Relaxed structures: NaLi2AgI4

Films of NaLi2AgI4 with (100) faces were cut to different thicknesses. Each has the bulk's composition, and bare surfaces. Indices refer to the conventional cell of the ordered crystal (I-42m). On the tetragonal axes of the simpler crystal in which Na and Ag aren't told apart, (100) is of the type {110}. The in-plane lattice was held at the bulk's, and all atoms relaxed.

NaLi2AgI4 (I-42m), relaxed in PBEsol (GPAW):
{"group": "I-42m", "cell": {"a": 6.6, "c": 12.931}, "sites": [["Ag", "2b", 0, 0, 0.5], ["I", "8i", 0.2351, 0.2351, 0.6355], ["Li", "4d", 0, 0.5, 0.25], ["Na", "2a", 0, 0, 0]]}

The (100) surface of NaLi2AgI4 (I-42m), 6.6 Å film, relaxed in PBEsol (GPAW):
16
Lattice="6.6011 0 0 0 12.9281 0 0 0 19.3833" pbc="T T F"
I 2.233 2.263 6.469
I 4.368 10.665 6.469
Ag 3.301 0 7.533
Na 3.301 6.464 7.77
Li 0.697 2.666 8.538
Li 5.904 10.262 8.538
I 4.998 1.51 9.574
I 1.603 11.419 9.574
I 1.697 4.954 9.809
I 4.904 7.974 9.809
Li 3.998 3.798 10.845
Li 2.603 9.13 10.845
Na 0 0 11.613
Ag 0 6.464 11.85
I 5.533 4.201 12.914
I 1.068 8.727 12.914

The (100) surface of NaLi2AgI4 (I-42m), 9.9 Å film, relaxed in PBEsol (GPAW):
24
Lattice="6.6011 0 0 0 12.9281 0 0 0 22.6772" pbc="T T F"
I 2.038 2.11 6.366
I 4.563 10.818 6.366
Ag 3.301 0 7.546
Na 3.301 6.464 8.061
Li 0.467 2.564 8.366
Li 6.134 10.364 8.366
I 4.814 1.652 9.563
I 1.787 11.276 9.563
I 1.574 4.739 9.781
I 5.028 8.189 9.781
Na 0 0 11.339
Li 3.301 3.145 11.339
Ag 0 6.464 11.339
Li 3.301 9.783 11.339
I 5.028 4.739 12.897
I 1.574 8.189 12.897
I 1.787 1.652 13.114
I 4.814 11.276 13.114
Li 6.134 2.564 14.311
Li 0.467 10.364 14.311
Na 3.301 6.464 14.616
Ag 3.301 0 15.131
I 4.563 2.11 16.311
I 2.038 10.818 16.311

The (100) surface of NaLi2AgI4 (I-42m), 13.2 Å film, relaxed in PBEsol (GPAW):
32
Lattice="6.6011 0 0 0 12.9281 0 0 0 25.9711" pbc="T T F"
I 2.186 2.219 6.434
I 4.416 10.709 6.434
Ag 3.301 0 7.563
Na 3.301 6.464 7.927
Li 0.606 2.533 8.472
Li 5.995 10.395 8.472
I 4.937 1.528 9.587
I 1.664 11.4 9.587
I 1.653 4.804 9.806
I 4.948 8.124 9.806
Li 3.496 3.195 11.224
Li 3.105 9.733 11.224
Ag 0 6.464 11.393
Na 0 0 11.616
I 5.175 4.6 12.905
I 1.426 8.328 12.905
I 1.875 1.864 13.066
I 4.727 11.064 13.066
Na 3.301 6.464 14.355
Ag 3.301 0 14.578
Li 0.196 3.269 14.747
Li 6.406 9.659 14.747
I 4.953 1.66 16.165
I 1.648 11.268 16.165
I 1.636 4.936 16.384
I 4.965 7.992 16.384
Li 3.907 3.931 17.5
Li 2.694 8.997 17.5
Na 0 0 18.044
Ag 0 6.464 18.408
I 5.486 4.245 19.537
I 1.115 8.683 19.537

The (100) surface of NaLi2AgI4 (I-42m), 16.5 Å film, relaxed in PBEsol (GPAW):
40
Lattice="6.6011 0 0 0 12.9281 0 0 0 29.265" pbc="T T F"
I 2.127 2.176 6.389
I 4.474 10.753 6.389
Ag 3.301 0 7.539
Na 3.301 6.464 7.996
Li 0.535 2.538 8.4
Li 6.066 10.39 8.4
I 4.881 1.569 9.571
I 1.72 11.359 9.571
I 1.599 4.763 9.777
I 5.002 8.165 9.777
Li 3.412 3.183 11.254
Li 3.189 9.745 11.254
Ag 0 6.464 11.363
Na 0 0 11.501
I 5.052 4.705 12.88
I 1.549 8.223 12.88
I 1.802 1.813 13.087
I 4.799 11.115 13.087
Ag 3.301 0 14.633
Li 0 3.24 14.633
Na 3.301 6.464 14.633
Li 0 9.688 14.633
I 4.799 1.813 16.178
I 1.802 11.115 16.178
I 1.549 4.705 16.385
I 5.052 8.223 16.385
Na 0 0 17.764
Ag 0 6.464 17.902
Li 3.189 3.183 18.011
Li 3.412 9.745 18.011
I 5.002 4.763 19.488
I 1.599 8.165 19.488
I 1.72 1.569 19.694
I 4.881 11.359 19.694
Li 6.066 2.538 20.865
Li 0.535 10.39 20.865
Na 3.301 6.464 21.269
Ag 3.301 0 21.726
I 4.474 2.176 22.876
I 2.127 10.753 22.876
